Relaxed structures: PtSnSe

In PtSnSe, every Sn atom was replaced by Ge or Pb. Each began in the structure of PtSnSe, and the atoms and the lattice relaxed within its symmetry.

PtSnSe (Pca21), relaxed in r2SCAN (our DFT code):
{"group": "Pca2_1", "cell": {"a": 6.32, "b": 6.336, "c": 6.295}, "sites": [["Pt", "4a", 0.001, 0.2456, 0.9998], ["Se", "4a", 0.1222, 0.1285, 0.3784], ["Sn", "4a", 0.1208, 0.6275, 0.1199]]}

PtSnSe (Pca21), relaxed in rev-vdW-DF2 (CP2K):
{"group": "Pca2_1", "cell": {"a": 6.398, "b": 6.398, "c": 6.38}, "sites": [["Pt", "4a", 0.0027, 0.2435, 0.0005], ["Se", "4a", 0.1238, 0.1267, 0.3767], ["Sn", "4a", 0.1215, 0.6285, 0.1209]]}

PtGeSe (Pca21), relaxed in r2SCAN (our DFT code):
{"group": "Pca2_1", "cell": {"a": 6.053, "b": 6.111, "c": 6.025}, "sites": [["Ge", "4a", 0.1177, 0.6252, 0.1173], ["Pt", "4a", 0.0095, 0.7396, 0.4961], ["Se", "4a", 0.1166, 0.1368, 0.3847]]}

PtGeSe (Pca21), relaxed in rev-vdW-DF2 (CP2K):
{"group": "Pca2_1", "cell": {"a": 6.123, "b": 6.165, "c": 6.097}, "sites": [["Ge", "4a", 0.1192, 0.6251, 0.1186], ["Pt", "4a", 0.0085, 0.7411, 0.4962], ["Se", "4a", 0.1179, 0.1354, 0.3833]]}

PtPbSe (Pca21), relaxed in PBEsol (our DFT code):
{"group": "Pca2_1", "cell": {"a": 6.396, "b": 6.361, "c": 6.394}, "sites": [["Pb", "4a", 0.1305, 0.6276, 0.1263], ["Pt", "4a", 0.0152, 0.2293, 0.0014], ["Se", "4a", 0.1236, 0.1239, 0.3705]]}

PtPbSe (Pca21), relaxed in rev-vdW-DF2 (CP2K):
{"group": "Pca2_1", "cell": {"a": 6.536, "b": 6.488, "c": 6.542}, "sites": [["Pb", "4a", 0.1283, 0.6306, 0.1256], ["Pt", "4a", 0.0148, 0.2305, 0.0023], ["Se", "4a", 0.1252, 0.1231, 0.3702]]}

PtPbSe (Pca21), held on the lattice of PtSnSe, relaxed in r2SCAN (our DFT code):
{"group": "Pca2_1", "cell": {"a": 6.32, "b": 6.335, "c": 6.297}, "sites": [["Pb", "4a", 0.1294, 0.6259, 0.125], ["Pt", "4a", 0.0131, 0.2317, 0.0008], ["Se", "4a", 0.1228, 0.1239, 0.3723]]}

PtPbSe (Pca21), held on the lattice of PtSnSe, relaxed in PBEsol (our DFT code):
{"group": "Pca2_1", "cell": {"a": 6.275, "b": 6.283, "c": 6.252}, "sites": [["Pb", "4a", 0.1304, 0.6253, 0.1254], ["Pt", "4a", 0.015, 0.2288, 0.0011], ["Se", "4a", 0.1228, 0.123, 0.3716]]}

PtPbSe (Pca21), held on the lattice of PtSnSe, relaxed in rev-vdW-DF2 (CP2K):
{"group": "Pca2_1", "cell": {"a": 6.399, "b": 6.397, "c": 6.382}, "sites": [["Pb", "4a", 0.1282, 0.6283, 0.1247], ["Pt", "4a", 0.0146, 0.2302, 0.0021], ["Se", "4a", 0.1244, 0.122, 0.3713]]}
